Computed properties of BeZnPbTe3 (Cc)

BeZnPbTe3 was derived from MgCd2Te3 (Cc) by replacing Mg by Be, then replacing 50% of the Cd by Zn in an ordered pattern, then replacing Cd by Pb.

How was it computed?
HSE06: hybrid DFT (our DFT code), gave the structure
r2SCAN: meta-GGA DFT (our DFT code), relaxed for itself
DD-RSH-CAM+SOC: dielectric-dependent hybrid DFT (our DFT code), at the HSE06 geometry

Computing times, on virtual CPUs of a shared AMD EPYC server
Method | k-points | One run
HSE06 (our DFT code) | 2×2×2 | 61 s on 1 CPU
r2SCAN (our DFT code) | 4×4×4 | 2.2 min on 1 CPU
SCAN+rVV10 (VASP) | 4×4×4 | not given
GLLB-SC (GPAW) | 4×4×4 | not given
DD-RSH-CAM+SOC (our DFT code) | 2×2×2 | 2.7 min on 4 CPUs
One run is the wall time to compute the 12-atom cell from scratch, at fixed geometry with those k-points, plus any analysis of its bands, orbitals and charges, which differs between methods. One run of DD-RSH-CAM+SOC (our DFT code) leaves out the run for its permittivity. Semilocal runs correct the energies, forces and stresses of HSE06 (our DFT code) for a coarse k-mesh, and a single run's time leaves them out.

DD-RSH-CAM is a range-separated dielectric-dependent hybrid on PBE, with full exact exchange at short range and a share 1/ε∞ at long range. Its range is here the published mean, and isn't fitted. By the cell's electronic permittivity in r2SCAN, 1/ε∞ is 10.8%. The HSE06 k-mesh is coarse, which can put its gap about 0.05 eV off.

Where are the atoms?
data_BeZnPbTe3
_symmetry_space_group_name_H-M 'Cc'
_symmetry_Int_Tables_number 9
_cell_length_a 7.63
_cell_length_b 14.237
_cell_length_c 7.06
_cell_angle_alpha 90
_cell_angle_beta 108.68
_cell_angle_gamma 90
loop_
_atom_site_label
_atom_site_fract_x
_atom_site_fract_y
_atom_site_fract_z
Be1 0.013 0.0784 0.9957
Zn1 0.4869 0.736 0.483
Pb1 0.0061 0.4086 0.0613
Te1 0.3449 0.112 0.11
Te2 0.3453 0.7087 0.0927
Te3 0.4328 0.4299 0.1332

Be has 4 Te at 2.44 to 2.48 Å; Zn has 4 Te at 2.65 to 2.71 Å.

What does the calculation predict?
Property | HSE06 | r2SCAN | DD-RSH-CAM+SOC
Band gap (eV) | 1.58 | 1.31 | 1.17
Formation energy (eV/atom) | −0.401 | −0.389 | n/a
Volume per atom (Å³) | 30.27 | 30.26 | n/a
Harmonic-mean electron mass (m_e) | n/a | 0.375 | n/a
Harmonic-mean hole mass (m_e) | n/a | 0.53 | n/a

In HSE06 the gap is indirect. PBEsol in our DFT code disagrees on the formation energy, giving −0.246 eV/atom.

What is known of its stability?
At 0 K, HSE06 finds no imaginary vibration at the zone centre.